Trigonal RbZnInBr6 from first principles

RbZnInBr6 was derived from RbCdInCl6 (P312) by replacing Cl by Br, then replacing Cd by Zn.

How was it computed?
We optimised the atoms and lattice with plane-wave r2SCAN in our DFT code, keeping the symmetry. For comparison we relaxed it with the hybrid HSE06 (our DFT code) and PBEsol (our DFT code).

Computing times, on virtual CPUs of a shared AMD EPYC server
Method | k-points | One run
r2SCAN (our DFT code) | 5×5×4 | 55 s on 1 CPU
PBEsol (our DFT code) | 5×5×4 | 38 s on 1 CPU
r2SCAN+D3(BJ)-ATM (our DFT code) | 5×5×4 | 69 s on 2 CPUs
B3PW91 (VASP) | 3×3×2 | not given
HSE06 (our DFT code) | 3×3×2 | 69 s on 1 CPU
One run is the wall time to compute the 9-atom cell from scratch, at fixed geometry with those k-points, plus any analysis of its bands, orbitals and charges, which differs between methods. Semilocal runs correct the energies, forces and stresses of B3PW91 (VASP) and HSE06 (our DFT code) for a coarse k-mesh, and a single run's time leaves them out.

The formation energy's elemental references include the Br2 molecule. The HSE06 k-mesh is coarse, which can put its gap about 0.05 eV off.

Where are the atoms?
The crystal is trigonal (P312). Its primitive cell in POSCAR format:
RbZnInBr6
1.0
6.8547 0 0
-3.4273 5.9363 0
0 0 7.7688
Br Rb Zn In
6 1 1 1
Direct
0.3626 0.9926 0.6962
0.0074 0.37 0.6962
0.63 0.6374 0.6962
0.0074 0.6374 0.3038
0.63 0.9926 0.3038
0.3626 0.37 0.3038
0 0 0
0.3333 0.6667 0.5
0.6667 0.3333 0.5

Rb has 6 Br at 3.45 Å; Zn has 6 Br at 2.63 Å; In has 6 Br at 2.69 Å.

What does the calculation predict?
Property | r2SCAN | HSE06 | PBEsol
Band gap (eV) | 3.28 | 3.91 | 2.71
Formation energy (eV/atom) | −1.350 | −1.238 | −1.181
Volume per atom (Å³) | 35.12 | 35.74 | 34.31
Mean static permittivity | 7.7 | n/a | 8.0
Bulk modulus (GPa) | n/a | 15 | 15
Harmonic-mean electron mass (m_e) | 0.609 | 0.523 | 0.497

In r2SCAN the gap is nearly direct; the valence edge is mainly Br p; the conduction edge is mainly In s and Br p.

What is known of its stability?
At 0 K, r2SCAN finds no imaginary vibration at the zone centre.